Relaxed structures: YCuTe2

Films of YCuTe2 with (11-20) faces were cut to different thicknesses. Each has the bulk's composition, and bare surfaces. Indices refer to the conventional cell of the ordered crystal (P3m1). The in-plane lattice was held at the bulk's, and all atoms relaxed.

YCuTe2 (P3m1), relaxed in PBEsol (GPAW):
{"group": "P3m1", "cell": {"a": 4.289, "c": 6.773}, "sites": [["Cu", "1b", "1/3", "2/3", 0.3607], ["Te", "1b", "1/3", "2/3", 0.7427], ["Te", "1c", "2/3", "1/3", 0.2696], ["Y", "1a", 0, 0, 0.993]]}

The (11-20) surface of YCuTe2 (P3m1), 4.3 Å film, relaxed in PBEsol (GPAW):
8
Lattice="6.7728 0 0 0 7.4291 0 0 0 15.1462" pbc="T T F"
Te 1.826 1.643 6.116
Te 5.064 6.054 6.301
Cu 3.997 0.795 7.162
Y 0.18 3.89 7.163
Y 0.18 0.175 7.983
Cu 3.997 4.51 7.984
Te 5.064 2.339 8.845
Te 1.826 5.358 9.03

The (11-20) surface of YCuTe2 (P3m1), 6.4 Å film, relaxed in PBEsol (GPAW):
12
Lattice="6.7728 0 0 0 7.4291 0 0 0 17.2924" pbc="T T F"
Te 1.654 1.386 6.31
Te 5.229 6.206 6.358
Y 0.125 3.808 6.781
Cu 3.827 0.634 7.327
Y 0.091 0.122 8.646
Te 4.922 2.583 8.646
Te 1.943 5.132 8.646
Cu 4.576 5.242 8.646
Cu 3.827 0.634 9.965
Y 0.125 3.808 10.511
Te 5.229 6.206 10.935
Te 1.654 1.386 10.983

The (11-20) surface of YCuTe2 (P3m1), 8.6 Å film, relaxed in PBEsol (GPAW):
16
Lattice="6.7728 0 0 0 7.4291 0 0 0 19.4386" pbc="T T F"
Te 1.664 1.401 6.241
Te 5.133 6.139 6.322
Y 0.102 3.791 6.888
Cu 3.944 0.787 7.107
Y 0.088 0.079 8.419
Cu 4.414 5.016 8.479
Te 4.958 2.491 8.704
Te 1.832 5.059 8.781
Te 1.832 1.344 10.658
Te 4.958 6.206 10.735
Cu 4.414 1.302 10.959
Y 0.088 3.793 11.02
Cu 3.944 4.502 12.331
Y 0.102 0.076 12.55
Te 5.133 2.425 13.116
Te 1.664 5.115 13.198
